Relaxed structures: Sb2SSeI2

One point defect at a time was put into Sb2SSeI2: Sb-on-S antisite; Sb vacancy (5-fold site); H interstitial. The perfect cell has 24 atoms. Its lattice was held, and the atoms relaxed.

A neutral Sb-on-S antisite in Sb2SSeI2 (Pmn21), 24-atom cell, spin-polarized, relaxed in PBE+D3(BJ) (VASP):
24
Lattice="8.1649 0 0 0 -8.5497 0 -4.0824 0 -10.2496" pbc="T T T"
Se -2.056 -3.627 -9.645
Se 2.056 -3.627 -9.645
Sb -2.107 -1.072 -8.932
Sb 2.107 -1.072 -8.932
I 0 -6.574 -8.518
I 4.082 -6.617 -8.545
I 0 -2.165 -6.847
I 4.082 -2.294 -6.697
Sb -2.057 -5.348 -6.479
Sb 2.057 -5.348 -6.479
S -2.066 -7.734 -5.649
S 2.066 -7.734 -5.649
Se 0 -4.95 -4.643
Se 4.082 -4.921 -4.618
Sb 0 -7.502 -3.909
Sb 4.082 -7.484 -3.94
I 2.027 -1.967 -3.296
I 6.138 -1.967 -3.296
I 1.975 -6.338 -1.839
I 6.19 -6.338 -1.839
Sb 0 -3.22 -1.275
Sb 4.082 -3.333 -1.221
Sb 4.082 -0.522 -0.684
S 0 -0.841 -0.417

A neutral Sb vacancy (5-fold site) in Sb2SSeI2 (Pmn21), 24-atom cell, spin-polarized, relaxed in PBE+D3(BJ) (VASP):
23
Lattice="8.1649 0 0 0 -8.5497 0 -4.0824 0 -10.2496" pbc="T T T"
Se -1.784 -3.449 -9.815
Se 1.784 -3.449 -9.815
Sb -2 -0.947 -8.931
Sb 2 -0.947 -8.931
I 0 -6.506 -8.46
I 4.082 -6.363 -8.53
I 4.082 -2.181 -6.995
I 0 -1.998 -6.797
Sb -2.029 -5.286 -6.379
Sb 2.029 -5.286 -6.379
S -2.058 -7.652 -5.592
S 2.058 -7.652 -5.592
Se 0 -4.894 -4.508
Se 4.082 -4.831 -4.535
Sb 0 -7.464 -3.799
Sb 4.082 -7.386 -3.839
I 2.06 -1.852 -3.29
I 6.105 -1.852 -3.29
I 2.039 -6.403 -1.726
I 6.126 -6.403 -1.726
Sb 0 -2.937 -1.519
S 4.082 -2.973 -0.875
S 0 -0.716 -0.353

A neutral H interstitial in Sb2SSeI2 (Pmn21), 24-atom cell, spin-polarized, relaxed in PBE+D3(BJ) (VASP):
25
Lattice="8.1649 0 0 0 -8.5497 0 -4.0824 0 -10.2496" pbc="T T T"
Se -2.011 -3.693 -9.738
Se 2.095 -3.706 -9.749
Sb 2.091 -1.163 -9.01
Sb -2.024 -1.147 -9.046
I 0.1 -6.613 -8.628
I 4.107 -6.717 -8.453
I 0.057 -2.332 -6.942
I 4.123 -2.272 -6.911
H -0.719 -7.992 -6.606
Sb -1.988 -5.448 -6.458
Sb 2.109 -5.5 -6.415
S -1.789 -7.9 -5.743
S 1.98 -7.864 -5.559
Se 4.171 -5.221 -4.583
Se 0.022 -5.03 -4.58
Sb 3.898 -7.768 -3.772
Sb 0.041 -7.538 -3.711
I 2.088 -2.102 -3.437
I 6.159 -2.064 -3.392
I 6.064 -6.505 -1.781
I 1.907 -6.318 -1.642
Sb 4.135 -3.28 -1.354
Sb 0.045 -3.317 -1.344
S 0.05 -0.913 -0.511
S 4.114 -0.915 -0.515
